Relaxed structures: MgCd2STe2

Films of MgCd2STe2 with (11-20) faces were cut to different thicknesses. Each has the bulk's composition, and bare surfaces. Indices refer to the conventional cell of the ordered crystal (P3m1). The in-plane lattice was held at the bulk's, and all atoms relaxed.

MgCd2STe2 (P3m1), relaxed in HSE06:
{"group": "P3m1", "cell": {"a": 4.452, "c": 10.95}, "sites": [["Cd", "1b", "1/3", "2/3", 0.6487], ["Cd", "1c", "2/3", "1/3", 0.3543], ["Mg", "1a", 0, 0, 0.9991], ["S", "1c", "2/3", "1/3", 0.5863], ["Te", "1a", 0, 0, 0.2539], ["Te", "1b", "1/3", "2/3", 0.9078]]}

MgCd2STe2 (P3m1), relaxed in r2SCAN+D4:
{"group": "P3m1", "cell": {"a": 4.433, "c": 10.889}, "sites": [["Cd", "1b", "1/3", "2/3", 0.6478], ["Cd", "1c", "2/3", "1/3", 0.3549], ["Mg", "1a", 0, 0, 0.9987], ["S", "1c", "2/3", "1/3", 0.5873], ["Te", "1a", 0, 0, 0.254], ["Te", "1b", "1/3", "2/3", 0.9074]]}

The (11-20) surface of MgCd2STe2 (P3m1), 4.4 Å film, relaxed in HSE06:
12
Lattice="10.9503 0 0 0 7.7104 0 0 0 15.2054" pbc="T T F"
Te 8.366 4.227 6.109
Te 1.043 1.334 6.167
S 4.731 6.625 6.649
Mg 10.783 3.545 7.245
Cd 3.571 1.027 7.258
Cd 7.095 6.373 7.353
Cd 7.095 2.518 7.853
Cd 3.571 4.882 7.948
Mg 10.783 7.4 7.96
S 4.731 2.77 8.556
Te 1.043 5.189 9.038
Te 8.366 0.372 9.096

The (11-20) surface of MgCd2STe2 (P3m1), 4.4 Å film, relaxed in PBEsol:
12
Lattice="10.8658 0 0 0 7.6397 0 0 0 15.2054" pbc="T T F"
Te 1.049 1.295 6.133
Te 8.32 4.253 6.124
S 4.694 6.559 6.642
Cd 3.539 1.015 7.266
Mg 10.681 3.44 7.318
Cd 7.031 6.357 7.39
Cd 7.031 2.537 7.815
Cd 3.539 4.834 7.939
Mg 10.681 7.26 7.888
S 4.694 2.74 8.564
Te 8.32 0.433 9.081
Te 1.049 5.115 9.072

The (11-20) surface of MgCd2STe2 (P3m1), 4.4 Å film, relaxed in r2SCAN:
12
Lattice="10.9304 0 0 0 7.7105 0 0 0 15.2054" pbc="T T F"
Te 8.348 4.231 6.1
Te 1.044 1.332 6.165
S 4.724 6.632 6.637
Mg 10.76 3.539 7.248
Cd 3.566 1.029 7.272
Cd 7.082 6.368 7.366
Cd 7.082 2.513 7.839
Cd 3.566 4.884 7.934
Mg 10.76 7.395 7.957
S 4.724 2.776 8.568
Te 1.044 5.187 9.04
Te 8.348 0.376 9.106

The (11-20) surface of MgCd2STe2 (P3m1), 4.4 Å film, relaxed in r2SCAN+D4:
12
Lattice="10.8889 0 0 0 7.6778 0 0 0 15.2054" pbc="T T F"
Te 8.32 4.221 6.088
Te 1.035 1.315 6.153
S 4.707 6.603 6.626
Mg 10.718 3.516 7.25
Cd 3.551 1.028 7.271
Cd 7.058 6.351 7.369
Cd 7.058 2.512 7.836
Cd 3.551 4.867 7.934
Mg 10.718 7.355 7.956
S 4.707 2.764 8.58
Te 8.32 0.383 9.117
Te 1.035 5.154 9.052

The (11-20) surface of MgCd2STe2 (P3m1), 6.6 Å film, relaxed in HSE06:
18
Lattice="10.9503 0 0 0 7.7104 0 0 0 17.4108" pbc="T T F"
Te 1.023 1.267 6.245
Te 8.113 3.816 6.167
S 4.597 6.542 6.604
Mg 10.773 3.65 6.805
Cd 7.031 6.244 6.868
Cd 3.67 1.103 7.028
Mg 0.208 0.209 8.705
Te 8.343 0.177 8.705
S 4.678 2.739 8.705
Cd 7.282 2.82 8.705
Te 1.012 5.237 8.705
Cd 3.881 5.258 8.705
Cd 3.67 1.103 10.383
Cd 7.031 6.244 10.543
Mg 10.773 3.65 10.606
S 4.597 6.542 10.807
Te 1.023 1.267 11.166
Te 8.113 3.816 11.244

The (11-20) surface of MgCd2STe2 (P3m1), 6.6 Å film, relaxed in PBEsol:
18
Lattice="10.8658 0 0 0 7.6397 0 0 0 17.4108" pbc="T T F"
Te 1.029 1.238 6.231
Te 8.02 3.776 6.174
S 4.551 6.476 6.604
Mg 10.679 3.607 6.828
Cd 6.965 6.178 6.932
Cd 3.637 1.086 7.083
Mg 0.237 0.225 8.705
Te 8.288 0.2 8.705
S 4.654 2.734 8.705
Cd 7.235 2.823 8.705
Te 1.03 5.191 8.705
Cd 3.869 5.22 8.705
Cd 3.637 1.086 10.328
Cd 6.965 6.178 10.479
Mg 10.679 3.607 10.583
S 4.551 6.476 10.807
Te 1.029 1.238 11.18
Te 8.02 3.776 11.237

The (11-20) surface of MgCd2STe2 (P3m1), 6.6 Å film, relaxed in r2SCAN:
18
Lattice="10.9304 0 0 0 7.7105 0 0 0 17.4108" pbc="T T F"
Te 1.023 1.264 6.242
Te 8.093 3.816 6.156
S 4.581 6.54 6.598
Mg 10.754 3.648 6.8
Cd 7.012 6.234 6.893
Cd 3.663 1.099 7.053
Mg 0.212 0.205 8.705
Te 8.326 0.189 8.705
S 4.679 2.753 8.705
Cd 7.281 2.844 8.705
Te 1.011 5.232 8.705
Cd 3.88 5.261 8.705
Cd 3.663 1.099 10.358
Cd 7.012 6.234 10.518
Mg 10.754 3.648 10.611
S 4.581 6.54 10.813
Te 1.023 1.264 11.169
Te 8.093 3.816 11.255

The (11-20) surface of MgCd2STe2 (P3m1), 6.6 Å film, relaxed in r2SCAN+D4:
18
Lattice="10.8889 0 0 0 7.6778 0 0 0 17.4108" pbc="T T F"
Te 1.018 1.252 6.238
Te 8.055 3.792 6.15
S 4.559 6.509 6.595
Mg 10.712 3.633 6.795
Cd 6.988 6.209 6.893
Cd 3.653 1.101 7.052
Mg 0.218 0.208 8.705
Te 8.299 0.188 8.705
S 4.664 2.746 8.705
Cd 7.26 2.838 8.705
Te 1.003 5.207 8.705
Cd 3.864 5.244 8.705
Cd 3.653 1.101 10.358
Cd 6.988 6.209 10.518
Mg 10.712 3.633 10.616
S 4.559 6.509 10.816
Te 1.018 1.252 11.173
Te 8.055 3.792 11.26

The (11-20) surface of MgCd2STe2 (P3m1), 8.8 Å film, relaxed in HSE06:
24
Lattice="10.9503 0 0 0 7.7104 0 0 0 19.6163" pbc="T T F"
Te 8.138 3.858 6.044
Te 1.032 1.27 6.16
S 4.589 6.544 6.659
Mg 10.734 3.576 6.924
Cd 7.016 6.195 6.972
Cd 3.591 1.061 7.201
Cd 7.201 2.732 8.44
Mg 0.109 0.102 8.482
Cd 3.874 5.19 8.648
Te 8.275 0.139 8.796
S 4.65 2.694 8.801
Te 1.018 5.192 8.771
Te 1.018 1.336 10.846
Te 8.275 3.994 10.82
S 4.65 6.549 10.815
Cd 3.874 1.335 10.968
Mg 0.109 3.957 11.135
Cd 7.201 6.587 11.177
Cd 3.591 4.916 12.416
Cd 7.016 2.34 12.644
Mg 10.734 7.431 12.692
S 4.589 2.689 12.957
Te 1.032 5.125 13.456
Te 8.138 0.003 13.573

The (11-20) surface of MgCd2STe2 (P3m1), 8.8 Å film, relaxed in PBEsol:
24
Lattice="10.8658 0 0 0 7.6397 0 0 0 19.6163" pbc="T T F"
Te 1.045 1.254 6.144
Te 8.055 3.832 6.057
S 4.541 6.48 6.677
Mg 10.632 3.52 6.99
Cd 6.945 6.126 7.057
Cd 3.551 1.042 7.267
Cd 7.145 2.721 8.437
Mg 0.121 0.099 8.458
Cd 3.859 5.149 8.671
Te 8.211 0.155 8.829
S 4.624 2.68 8.819
Te 1.033 5.141 8.806
Te 1.033 1.321 10.811
Te 8.211 3.975 10.788
S 4.624 6.5 10.797
Cd 3.859 1.329 10.945
Mg 0.121 3.918 11.158
Cd 7.145 6.541 11.179
Cd 3.551 4.862 12.349
Cd 6.945 2.306 12.559
Mg 10.632 7.34 12.626
S 4.541 2.66 12.939
Te 1.045 5.074 13.472
Te 8.055 0.012 13.559

The (11-20) surface of MgCd2STe2 (P3m1), 8.8 Å film, relaxed in r2SCAN:
24
Lattice="10.9304 0 0 0 7.7105 0 0 0 19.6163" pbc="T T F"
Te 8.117 3.862 6.029
Te 1.032 1.264 6.159
S 4.575 6.542 6.654
Mg 10.713 3.572 6.917
Cd 6.997 6.182 7.003
Cd 3.58 1.052 7.23
Cd 7.192 2.747 8.432
Mg 0.113 0.099 8.485
Cd 3.874 5.194 8.653
Te 8.258 0.15 8.803
S 4.645 2.702 8.81
Te 1.018 5.187 8.765
Te 8.258 4.005 10.814
S 4.645 6.557 10.806
Te 1.018 1.332 10.851
Cd 3.874 1.339 10.963
Mg 0.113 3.954 11.132
Cd 7.192 6.602 11.184
Cd 3.58 4.908 12.386
Cd 6.997 2.327 12.614
Mg 10.713 7.427 12.699
S 4.575 2.687 12.962
Te 1.032 5.119 13.457
Te 8.117 0.006 13.587

The (11-20) surface of MgCd2STe2 (P3m1), 8.8 Å film, relaxed in r2SCAN+D4:
24
Lattice="10.8889 0 0 0 7.6778 0 0 0 19.6163" pbc="T T F"
Te 8.082 3.842 6.024
Te 1.027 1.254 6.157
S 4.555 6.513 6.652
Mg 10.671 3.557 6.92
Cd 6.973 6.158 7.012
Cd 3.567 1.051 7.238
Cd 7.166 2.739 8.43
Mg 0.115 0.097 8.482
Cd 3.86 5.173 8.653
Te 8.229 0.151 8.811
S 4.629 2.693 8.819
Te 1.014 5.161 8.772
Te 1.014 1.322 10.845
Te 8.229 3.99 10.805
S 4.629 6.531 10.798
Cd 3.86 1.334 10.963
Mg 0.115 3.936 11.134
Cd 7.166 6.578 11.186
Cd 3.567 4.89 12.378
Cd 6.973 2.319 12.605
Mg 10.671 7.396 12.697
S 4.555 2.674 12.964
Te 1.027 5.093 13.46
Te 8.082 0.003 13.592

The (11-20) surface of MgCd2STe2 (P3m1), 11.0 Å film, relaxed in HSE06:
30
Lattice="10.9503 0 0 0 7.7104 0 0 0 21.8217" pbc="T T F"
Te 8.083 3.79 6.035
Te 1.026 1.232 6.171
S 4.543 6.517 6.726
Mg 10.711 3.557 6.819
Cd 6.975 6.153 6.882
Cd 3.58 1.059 7.212
Mg 0.135 0.098 8.537
Cd 7.199 2.727 8.495
Te 8.289 0.126 8.638
Te 1 5.172 8.648
S 4.644 2.696 8.815
Cd 3.857 5.207 8.775
Te 1.057 1.306 10.911
Cd 3.927 1.352 10.911
Mg 0.029 3.909 10.911
Te 8.18 3.913 10.911
S 4.623 6.527 10.911
Cd 7.191 6.558 10.911
S 4.644 2.696 13.007
Cd 3.857 5.207 13.047
Te 8.289 0.126 13.183
Te 1 5.172 13.173
Mg 0.135 0.098 13.285
Cd 7.199 2.727 13.327
Cd 3.58 1.059 14.61
Cd 6.975 6.153 14.94
Mg 10.711 3.557 15.003
S 4.543 6.517 15.096
Te 1.026 1.232 15.651
Te 8.083 3.79 15.786

The (11-20) surface of MgCd2STe2 (P3m1), 11.0 Å film, relaxed in PBEsol:
30
Lattice="10.8658 0 0 0 7.6397 0 0 0 21.8217" pbc="T T F"
Te 7.985 3.754 6.061
Te 1.037 1.204 6.171
S 4.492 6.456 6.755
Mg 10.605 3.498 6.869
Cd 6.904 6.085 6.972
Cd 3.54 1.046 7.293
Mg 0.154 0.1 8.542
Cd 7.141 2.719 8.513
Te 8.229 0.144 8.667
Te 1.017 5.119 8.66
S 4.614 2.686 8.847
Cd 3.843 5.164 8.805
Te 1.073 1.288 10.911
Cd 3.91 1.339 10.911
Mg 0.031 3.876 10.911
Te 8.104 3.883 10.911
S 4.596 6.473 10.911
Cd 7.141 6.509 10.911
S 4.614 2.686 12.975
Cd 3.843 5.164 13.017
Te 8.229 0.144 13.155
Te 1.017 5.119 13.162
Mg 0.154 0.1 13.28
Cd 7.141 2.719 13.308
Cd 3.54 1.046 14.529
Cd 6.904 6.085 14.849
Mg 10.605 3.498 14.953
S 4.492 6.456 15.067
Te 1.037 1.204 15.651
Te 7.985 3.754 15.761

The (11-20) surface of MgCd2STe2 (P3m1), 11.0 Å film, relaxed in r2SCAN:
30
Lattice="10.9304 0 0 0 7.7105 0 0 0 21.8217" pbc="T T F"
Te 8.061 3.79 6.022
Te 1.027 1.227 6.167
S 4.527 6.514 6.727
Mg 10.689 3.551 6.813
Cd 6.957 6.139 6.912
Cd 3.569 1.053 7.241
Mg 0.141 0.094 8.536
Cd 7.189 2.742 8.49
Te 8.274 0.137 8.64
Te 0.998 5.167 8.644
S 4.638 2.706 8.822
Cd 3.854 5.208 8.782
Te 1.061 1.302 10.911
Cd 3.929 1.353 10.911
Mg 0.034 3.906 10.911
Te 8.163 3.921 10.911
S 4.613 6.532 10.911
Cd 7.179 6.568 10.911
S 4.638 2.706 13
Cd 3.854 5.208 13.039
Te 8.274 0.137 13.182
Te 0.998 5.167 13.177
Mg 0.141 0.094 13.286
Cd 7.189 2.742 13.331
Cd 3.569 1.053 14.581
Cd 6.957 6.139 14.909
Mg 10.689 3.551 15.008
S 4.527 6.514 15.095
Te 1.027 1.227 15.655
Te 8.061 3.79 15.799

The (11-20) surface of MgCd2STe2 (P3m1), 11.0 Å film, relaxed in r2SCAN+D4:
30
Lattice="10.8889 0 0 0 7.6778 0 0 0 21.8217" pbc="T T F"
Te 8.024 3.769 6.023
Te 1.022 1.216 6.168
S 4.506 6.484 6.732
Mg 10.647 3.536 6.815
Cd 6.932 6.115 6.923
Cd 3.556 1.053 7.251
Mg 0.145 0.094 8.54
Cd 7.165 2.736 8.495
Te 8.247 0.138 8.65
Te 0.992 5.141 8.651
S 4.623 2.698 8.831
Cd 3.838 5.188 8.79
Te 1.059 1.292 10.911
Cd 3.917 1.348 10.911
Mg 0.033 3.886 10.911
Te 8.132 3.904 10.911
S 4.594 6.505 10.911
Cd 7.152 6.543 10.911
S 4.623 2.698 12.991
Cd 3.838 5.188 13.031
Te 8.247 0.138 13.172
Te 0.992 5.141 13.171
Mg 0.145 0.094 13.282
Cd 7.165 2.736 13.327
Cd 3.556 1.053 14.571
Cd 6.932 6.115 14.898
Mg 10.647 3.536 15.007
S 4.506 6.484 15.089
Te 1.022 1.216 15.654
Te 8.024 3.769 15.799
